Relaxed structures: Ti3Al3CN5

In Ti3Al3CN5, every Al atom was replaced by Fe, Mo or W. Each began in the structure of Ti3Al3CN5, and the atoms and the lattice relaxed within its symmetry.

Ti3Al3CN5 (P3m1), relaxed in LDA (SIESTA):
{"group": "P3m1", "cell": {"a": 2.919, "c": 14.352}, "sites": [["Al", "1a", 0, 0, 0.5047], ["Al", "1b", "1/3", "2/3", 0.6668], ["Al", "1c", "2/3", "1/3", 0.8281], ["C", "1b", "1/3", "2/3", 0.421], ["N", "1a", 0, 0, 0.2495], ["N", "1a", 0, 0, 0.7503], ["N", "1b", "1/3", "2/3", 0.9088], ["N", "1c", "2/3", "1/3", 0.0801], ["N", "1c", "2/3", "1/3", 0.5895], ["Ti", "1a", 0, 0, 0.9985], ["Ti", "1b", "1/3", "2/3", 0.1642], ["Ti", "1c", "2/3", "1/3", 0.3386]]}

Ti3Fe3CN5 (P3m1), spin-polarized, unstable to distortion according to a learned potential, relaxed in PBEsol (VASP):
{"group": "P3m1", "cell": {"a": 2.927, "c": 14.012}, "sites": [["C", "1b", "1/3", "2/3", 0.4357], ["Fe", "1a", 0, 0, 0.4925], ["Fe", "1b", "1/3", "2/3", 0.662], ["Fe", "1c", "2/3", "1/3", 0.8225], ["N", "1a", 0, 0, 0.253], ["N", "1a", 0, 0, 0.7563], ["N", "1b", "1/3", "2/3", 0.9061], ["N", "1c", "2/3", "1/3", 0.0771], ["N", "1c", "2/3", "1/3", 0.6], ["Ti", "1a", 0, 0, 0.9888], ["Ti", "1b", "1/3", "2/3", 0.1632], ["Ti", "1c", "2/3", "1/3", 0.3428]]}

Ti3Mo3CN5 (P3m1), unstable to distortion according to a learned potential, relaxed in r2SCAN (VASP):
{"group": "P3m1", "cell": {"a": 2.976, "c": 15.484}, "sites": [["C", "1b", "1/3", "2/3", 0.4069], ["Mo", "1a", 0, 0, 0.484], ["Mo", "1b", "1/3", "2/3", 0.6652], ["Mo", "1c", "2/3", "1/3", 0.8442], ["N", "1a", 0, 0, 0.2456], ["N", "1a", 0, 0, 0.7551], ["N", "1b", "1/3", "2/3", 0.9291], ["N", "1c", "2/3", "1/3", 0.0857], ["N", "1c", "2/3", "1/3", 0.5831], ["Ti", "1a", 0, 0, 0.0077], ["Ti", "1b", "1/3", "2/3", 0.1645], ["Ti", "1c", "2/3", "1/3", 0.3288]]}

Ti3Mo3CN5 (P3m1), unstable to distortion according to a learned potential, relaxed in PBEsol (VASP):
{"group": "P3m1", "cell": {"a": 2.954, "c": 15.345}, "sites": [["C", "1b", "1/3", "2/3", 0.4072], ["Mo", "1a", 0, 0, 0.485], ["Mo", "1b", "1/3", "2/3", 0.6656], ["Mo", "1c", "2/3", "1/3", 0.8444], ["N", "1a", 0, 0, 0.2459], ["N", "1a", 0, 0, 0.755], ["N", "1b", "1/3", "2/3", 0.928], ["N", "1c", "2/3", "1/3", 0.0855], ["N", "1c", "2/3", "1/3", 0.5829], ["Ti", "1a", 0, 0, 0.0079], ["Ti", "1b", "1/3", "2/3", 0.1645], ["Ti", "1c", "2/3", "1/3", 0.3283]]}

Ti3W3CN5 (P3m1), unstable to distortion according to a learned potential, relaxed in PBEsol (VASP):
{"group": "P3m1", "cell": {"a": 2.941, "c": 15.602}, "sites": [["C", "1b", "1/3", "2/3", 0.4043], ["N", "1a", 0, 0, 0.2452], ["N", "1a", 0, 0, 0.7556], ["N", "1b", "1/3", "2/3", 0.9301], ["N", "1c", "2/3", "1/3", 0.0871], ["N", "1c", "2/3", "1/3", 0.5802], ["Ti", "1a", 0, 0, 0.0118], ["Ti", "1b", "1/3", "2/3", 0.1648], ["Ti", "1c", "2/3", "1/3", 0.3267], ["W", "1a", 0, 0, 0.4815], ["W", "1b", "1/3", "2/3", 0.6652], ["W", "1c", "2/3", "1/3", 0.8476]]}

Ti3W3CN5 (P3m1), unstable to distortion according to a learned potential, relaxed in LDA (SIESTA):
{"group": "P3m1", "cell": {"a": 2.924, "c": 15.54}, "sites": [["C", "1b", "1/3", "2/3", 0.404], ["N", "1a", 0, 0, 0.2452], ["N", "1a", 0, 0, 0.7557], ["N", "1b", "1/3", "2/3", 0.9304], ["N", "1c", "2/3", "1/3", 0.0872], ["N", "1c", "2/3", "1/3", 0.58], ["Ti", "1a", 0, 0, 0.012], ["Ti", "1b", "1/3", "2/3", 0.1648], ["Ti", "1c", "2/3", "1/3", 0.3263], ["W", "1a", 0, 0, 0.4815], ["W", "1b", "1/3", "2/3", 0.6651], ["W", "1c", "2/3", "1/3", 0.8478]]}

Ti3Fe3CN5 (P3m1), held on the lattice of Ti3Al3CN5, spin-polarized, relaxed in r2SCAN (VASP):
{"group": "P3m1", "cell": {"a": 2.946, "c": 14.489}, "sites": [["C", "1b", "1/3", "2/3", 0.4329], ["Fe", "1a", 0, 0, 0.4894], ["Fe", "1b", "1/3", "2/3", 0.66], ["Fe", "1c", "2/3", "1/3", 0.824], ["N", "1a", 0, 0, 0.2549], ["N", "1a", 0, 0, 0.7392], ["N", "1b", "1/3", "2/3", 0.916], ["N", "1c", "2/3", "1/3", 0.0836], ["N", "1c", "2/3", "1/3", 0.5919], ["Ti", "1a", 0, 0, 0.9967], ["Ti", "1b", "1/3", "2/3", 0.1674], ["Ti", "1c", "2/3", "1/3", 0.344]]}

Ti3Fe3CN5 (P3m1), held on the lattice of Ti3Al3CN5, spin-polarized, relaxed in PBEsol (VASP):
{"group": "P3m1", "cell": {"a": 2.937, "c": 14.439}, "sites": [["C", "1b", "1/3", "2/3", 0.4328], ["Fe", "1a", 0, 0, 0.4875], ["Fe", "1b", "1/3", "2/3", 0.6609], ["Fe", "1c", "2/3", "1/3", 0.8233], ["N", "1a", 0, 0, 0.2518], ["N", "1a", 0, 0, 0.7598], ["N", "1b", "1/3", "2/3", 0.9099], ["N", "1c", "2/3", "1/3", 0.0782], ["N", "1c", "2/3", "1/3", 0.6018], ["Ti", "1a", 0, 0, 0.9907], ["Ti", "1b", "1/3", "2/3", 0.1629], ["Ti", "1c", "2/3", "1/3", 0.3404]]}
